Relaxed structures: ScInN2

In ScInN2, every In atom was replaced by Al, Ga or Y. Each began in the structure of ScInN2, and the atoms and the lattice relaxed within its symmetry.

ScYN2 (P4/mmm), held on the lattice of ScInN2, relaxed in PBE (VASP):
{"group": "P4/mmm", "cell": {"a": 3.255, "c": 4.659}, "sites": [["N", "1a", 0, 0, 0], ["N", "1d", 0.5, 0.5, 0.5], ["Sc", "1b", 0, 0, 0.5], ["Y", "1c", 0.5, 0.5, 0]]}
